Computed properties of MgYScO4 (I4mm)

This crystal was built from MgLaLuO4 (I4mm; itself made from MgLa2O4 by substitution) by replacing La by Y, then replacing Lu by Sc.

The geometry is from PBEsol (VASP, 520 eV cutoff) under symmetry constraints. Single-point runs followed with r2SCAN (GPAW). Values from the machine-learned potential MACE-MPA-0 and PBE (GPAW) follow a separate relaxation.

Computing times, on virtual CPUs of a shared server
Method | k-points | One run
PBEsol (VASP) | 7×7×7 | not given
PBE (GPAW) | 7×7×7 | 7.5 min on 2 CPUs
r2SCAN (GPAW) | 7×7×7 | 12 min on 4 CPUs
MACE-MPA-0 | n/a | under 1 s on 1 CPU
One run is the wall time to compute the 7-atom cell from scratch, at fixed geometry with those k-points, plus any analysis of its bands, orbitals and charges, which differs between methods.

A machine-learned potential finds that this structure, once disturbed, distorts and gains at least 247 meV per atom.

data_MgYScO4
_symmetry_space_group_name_H-M 'I4mm'
_symmetry_Int_Tables_number 107
_cell_length_a 3.741
_cell_length_b 3.741
_cell_length_c 11.301
_cell_angle_alpha 90
_cell_angle_beta 90
_cell_angle_gamma 90
loop_
_atom_site_label
_atom_site_fract_x
_atom_site_fract_y
_atom_site_fract_z
O1 0 0.5 0.0013
O2 0 0 0.1812
O3 0 0 0.8092
Mg1 0 0 0.0056
Y1 0 0 0.3649
Sc1 0 0 0.6366

Mg has 6 O at 1.87 to 2.22 Å.

At 0 K, PBEsol finds it unstable, with imaginary vibration at the zone centre (down to 206i cm⁻¹).

Band gap (eV): PBEsol gives 2.65, r2SCAN gives 3.16, PBE gives 2.66
Formation energy (eV/atom): PBEsol gives −3.074, MACE-MPA-0 gives −3.074
Volume per atom (Å³): PBEsol gives 11.30, MACE-MPA-0 gives 11.80, PBE gives 11.69
Harmonic-mean electron mass (m_e): PBEsol gives 0.687
Harmonic-mean hole mass (m_e): PBEsol gives 1.26
Highest TO phonon at Γ (cm⁻¹): PBEsol gives 878, MACE-MPA-0 gives 833

In PBEsol the gap is indirect; the valence edge is mainly O p; the conduction edge is mainly Sc d and Y d.